Trigonal Zr2VTa from first principles

This crystal was built from Nb2VMo (Fm-3m) by replacing Nb by Zr, then replacing Mo by W, then replacing W by Ta.

PBEsol: plane-wave DFT (our DFT code), gave the structure
HSE06: hybrid DFT (our DFT code), relaxed for itself
SevenNet-l3i5: machine-learned potential, relaxed for itself

Computing times, on virtual CPUs of a shared AMD EPYC server
Method | k-points | One run
PBEsol (our DFT code) | 9×9×9 | 92 s on 1 CPU
v2-sregTM (VASP) | 9×9×9 | not given
r2SCAN (our DFT code) | 9×9×9 | 2.6 min on 1 CPU
HSE06 (our DFT code) | 7×7×7 | 53 s on 16 CPUs
SevenNet-l3i5 | n/a | under 1 s on 1 CPU
PBEsol+DMFT (w2dynamics) | 12×12×12 | not given
One run is the wall time to compute the 8-atom cell from scratch, at fixed geometry with those k-points, plus any analysis of its bands, orbitals and charges, which differs between methods. DMFT's k-points and times are for primitive cells, which can have fewer atoms, and one run covers its bands and all the iterations of its loop.

A machine-learned potential finds that this structure, once disturbed, distorts and gains at least 23 meV per atom. The relaxed crystal lies within 0.1 Å of the higher symmetry Fm-3m. In a test of crystals so near a higher symmetry, about one in twenty had stopped over 1 meV per atom short of its minimum. HSE06 tends to make a metal's bands too wide and its moments too large, so a GGA is often nearer to measurement. The density of states is a broadened average over interpolated bands, and can be 20% or more from the value at the Fermi level itself. Bulk Zr2VTa was computed with one antiparallel order, which can lower its symmetry. At its relaxed geometry under PBEsol, the parallel order ends about 20 meV per magnetic atom lower, so the moment, gap and stability given are not the ground state's.

Formation energy (eV/atom): PBEsol gives 0.223, SevenNet-l3i5 gives 0.265
Spin moment per atom (μB): PBEsol gives 0.00, HSE06 gives 0.69
Volume per atom (Å³): PBEsol gives 18.73, SevenNet-l3i5 gives 19.51
Bulk modulus (GPa): PBEsol gives 124, SevenNet-l3i5 gives 131
Density of states within 0.4 eV of E_F (states/eV per atom): PBEsol gives 1.62, HSE06 gives 0.65

It has no band gap in PBEsol, and the states at the Fermi level are mainly Zr d, V d and Ta d. It has none in HSE06 either. The hybrid HSEsol in our DFT code has no result, as its electronic state failed the program's own checks. Dynamical mean-field theory (PBEsol+DMFT in w2dynamics; U = 4.9 eV and J = 0.64 eV on V d) describes the paramagnet at 600 K. Such results depend on U and J. The paramagnet is a bad metal, in which d electrons of V scatter too strongly to form quasiparticles, so it has no mass enhancement. It has unscreened d moments of up to 1.9 μB.

At 0 K, PBEsol finds it unstable in this magnetic order, though HSE06 finds no imaginary vibration at the zone centre. In PBEsol it is unstable against its elements.

data_Zr2VTa
_symmetry_space_group_name_H-M 'R-3m'
_symmetry_Int_Tables_number 166
_cell_length_a 4.718
_cell_length_b 4.718
_cell_length_c 11.656
_cell_angle_alpha 90
_cell_angle_beta 90
_cell_angle_gamma 120
loop_
_atom_site_label
_atom_site_fract_x
_atom_site_fract_y
_atom_site_fract_z
V1 0 0 0
Zr1 0 0 0.251
Ta1 0 0 0.5